Relaxed structures: SrGeO3

Hydrostatic pressure was applied to SrGeO3. The atoms and the lattice relaxed at each pressure.

SrGeO3 (R32), at 5 GPa, relaxed in PBE:
{"group": "R32", "cell": {"a": 5.693, "c": 13.552}, "sites": [["Ge", "6c", 0, 0, 0.1], ["O", "9d", 0, 0.7553, 0], ["O", "9e", 0, 0.3752, 0.5], ["Sr", "6c", 0, 0, 0.3821]]}

SrGeO3 (R32), at 10 GPa, relaxed in PBE:
{"group": "R32", "cell": {"a": 5.64, "c": 13.361}, "sites": [["Ge", "6c", 0, 0, 0.1008], ["O", "9d", 0, 0.7546, 0], ["O", "9e", 0, 0.3746, 0.5], ["Sr", "6c", 0, 0, 0.3821]]}

SrGeO3 (R32), at 15 GPa, relaxed in PBE:
{"group": "R32", "cell": {"a": 5.596, "c": 13.185}, "sites": [["Ge", "6c", 0, 0, 0.1014], ["O", "9d", 0, 0.754, 0], ["O", "9e", 0, 0.3738, 0.5], ["Sr", "6c", 0, 0, 0.3819]]}

SrGeO3 (R32), at 20 GPa, relaxed in PBE:
{"group": "R32", "cell": {"a": 5.559, "c": 13.018}, "sites": [["Ge", "6c", 0, 0, 0.102], ["O", "9d", 0, 0.7536, 0], ["O", "9e", 0, 0.3728, 0.5], ["Sr", "6c", 0, 0, 0.3814]]}
